Tetragonal Y6Ga3O2 from first principles

Y6Ga3O2 was built from Y6In3O2 (I4/mmm) by replacing In by Ga.

Method
We optimised the atoms and lattice with plane-wave r2SCAN in our DFT code, keeping the symmetry. For comparison we relaxed it with the hybrid HSE06 (our DFT code) and PBEsol (our DFT code).

Computing times, on virtual CPUs of a shared AMD EPYC server
Method | k-points | One run
r2SCAN (our DFT code) | 7×7×7 | 67 s on 1 CPU
PBEsol (our DFT code) | 7×7×7 | 42 s on 1 CPU
r2SCAN (our DFT code, second run) | 7×7×7 | 50 s on 1 CPU
rMS-RPBEl (VASP) | 7×7×7 | not given
HSE06 (our DFT code) | 7×7×7 | 45 s on 12 CPUs
One run is the wall time to compute the 11-atom cell from scratch, at fixed geometry with those k-points, plus any analysis of its bands, orbitals and charges, which differs between methods.

HSE06 tends to make a metal's bands too wide and its moments too large, so a GGA is often nearer to measurement. The density of states is a broadened average over interpolated bands, and can be 20% or more from the value at the Fermi level itself.

Structure
data_Y6Ga3O2
_symmetry_space_group_name_H-M 'I4/mmm'
_symmetry_Int_Tables_number 139
_cell_length_a 4.617
_cell_length_b 4.617
_cell_length_c 23.115
_cell_angle_alpha 90
_cell_angle_beta 90
_cell_angle_gamma 90
loop_
_atom_site_label
_atom_site_fract_x
_atom_site_fract_y
_atom_site_fract_z
O1 0 0 0.3996
Y1 0 0 0.2996
Y2 0 0.5 0.083
Ga1 0 0 0
Ga2 0 0 0.1714

Properties
Formation energy (eV/atom): r2SCAN gives −1.565, HSE06 gives −1.499, PBEsol gives −1.444
Volume per atom (Å³): r2SCAN gives 22.40, HSE06 gives 22.46, PBEsol gives 21.73
Bulk modulus (GPa): r2SCAN gives 78, HSE06 gives 76, PBEsol gives 79
Density of states within 0.4 eV of E_F (states/eV per atom): r2SCAN gives 0.35, HSE06 gives 0.27, PBEsol gives 0.43
Shear modulus (GPa): r2SCAN gives 42, HSE06 gives 43, PBEsol gives 38
Debye temperature from elasticity (K): r2SCAN gives 332, HSE06 gives 335, PBEsol gives 317

It has no band gap in r2SCAN, and the states at the Fermi level are mainly Y d and Ga p. It has none in HSE06 either.

Stability
At 0 K, PBEsol finds no imaginary vibration at the zone centre.